Relaxed structures: Ag6AlGa3

In Ag6AlGa3, every Ga atom was replaced by In or Sn. Each began in the structure of Ag6AlGa3, and the atoms and the lattice relaxed within its symmetry.

Ag6AlGa3 (Cm), relaxed in PBEsol (VASP):
{"group": "Cm", "cell": {"a": 14.707, "b": 2.859, "c": 8.029, "beta": 103.03}, "sites": [["Ag", "2a", 0.0001, 0, 0.5001], ["Ag", "2a", 0.1059, 0.5, 0.7959], ["Ag", "2a", 0.1984, 0, 0.1103], ["Ag", "2a", 0.3032, 0.5, 0.8962], ["Ag", "2a", 0.3948, 0, 0.2073], ["Ag", "2a", 0.4996, 0.5, 0.9978], ["Al", "2a", 0.2982, 0.5, 0.3993], ["Ga", "2a", 0.0893, 0.5, 0.2902], ["Ga", "2a", 0.2023, 0, 0.5987], ["Ga", "2a", 0.4082, 0, 0.7042]]}

Ag6AlGa3 (Cm), relaxed in r2SCAN (VASP):
{"group": "Cm", "cell": {"a": 14.86, "b": 2.874, "c": 8.116, "beta": 103.18}, "sites": [["Ag", "2a", 0.0005, 0, 0.5001], ["Ag", "2a", 0.1068, 0.5, 0.7962], ["Ag", "2a", 0.1988, 0, 0.1131], ["Ag", "2a", 0.3032, 0.5, 0.8951], ["Ag", "2a", 0.394, 0, 0.2081], ["Ag", "2a", 0.4994, 0.5, 0.9973], ["Al", "2a", 0.2991, 0.5, 0.4041], ["Ga", "2a", 0.0895, 0.5, 0.2918], ["Ga", "2a", 0.2014, 0, 0.5938], ["Ga", "2a", 0.4074, 0, 0.7004]]}

Ag6AlIn3 (Cm), relaxed in r2SCAN (VASP):
{"group": "Cm", "cell": {"a": 15.291, "b": 3.041, "c": 8.421, "beta": 103.68}, "sites": [["Ag", "2a", 0.1047, 0.5, 0.8091], ["Ag", "2a", 0.1996, 0, 0.1009], ["Ag", "2a", 0.3042, 0.5, 0.9159], ["Ag", "2a", 0.3948, 0, 0.2062], ["Ag", "2a", 0.4972, 0.5, 0.4955], ["Ag", "2a", 0.4981, 0.5, 0.9984], ["Al", "2a", 0.2984, 0.5, 0.3721], ["In", "2a", 0.0915, 0.5, 0.2869], ["In", "2a", 0.2037, 0, 0.6119], ["In", "2a", 0.4078, 0, 0.7032]]}

Ag6AlSn3 (Cm), relaxed in r2SCAN (VASP):
{"group": "Cm", "cell": {"a": 15.197, "b": 3.107, "c": 8.635, "beta": 95.97}, "sites": [["Ag", "2a", 0.0073, 0, 0.0112], ["Ag", "2a", 0.1225, 0.5, 0.8269], ["Ag", "2a", 0.1986, 0, 0.0975], ["Ag", "2a", 0.3138, 0.5, 0.9193], ["Ag", "2a", 0.3846, 0, 0.1909], ["Ag", "2a", 0.4574, 0.5, 0.4573], ["Al", "2a", 0.2766, 0.5, 0.3516], ["Sn", "2a", 0.0822, 0.5, 0.2925], ["Sn", "2a", 0.2254, 0, 0.6207], ["Sn", "2a", 0.4316, 0, 0.7321]]}

Ag6AlSn3 (Cm), held on the lattice of Ag6AlGa3, relaxed in PBEsol (VASP):
{"group": "Cm", "cell": {"a": 14.707, "b": 2.859, "c": 8.029, "beta": 103.03}, "sites": [["Ag", "2a", 0.1035, 0.5, 0.8082], ["Ag", "2a", 0.2012, 0, 0.0992], ["Ag", "2a", 0.303, 0.5, 0.9149], ["Ag", "2a", 0.3955, 0, 0.2093], ["Ag", "2a", 0.4968, 0.5, 0.9989], ["Ag", "2a", 0.4999, 0.5, 0.4986], ["Al", "2a", 0.2969, 0.5, 0.3766], ["Sn", "2a", 0.0915, 0.5, 0.2806], ["Sn", "2a", 0.2042, 0, 0.6073], ["Sn", "2a", 0.4076, 0, 0.7064]]}

Ag6AlSn3 (Cm), held on the lattice of Ag6AlGa3, relaxed in r2SCAN (VASP):
{"group": "Cm", "cell": {"a": 14.86, "b": 2.874, "c": 8.116, "beta": 103.17}, "sites": [["Ag", "2a", 0.0006, 0, 0.4986], ["Ag", "2a", 0.1044, 0.5, 0.8085], ["Ag", "2a", 0.2014, 0, 0.1], ["Ag", "2a", 0.3031, 0.5, 0.9152], ["Ag", "2a", 0.3945, 0, 0.2111], ["Ag", "2a", 0.4962, 0.5, 0.9983], ["Al", "2a", 0.2957, 0.5, 0.3781], ["Sn", "2a", 0.0908, 0.5, 0.2796], ["Sn", "2a", 0.2052, 0, 0.6056], ["Sn", "2a", 0.4081, 0, 0.705]]}
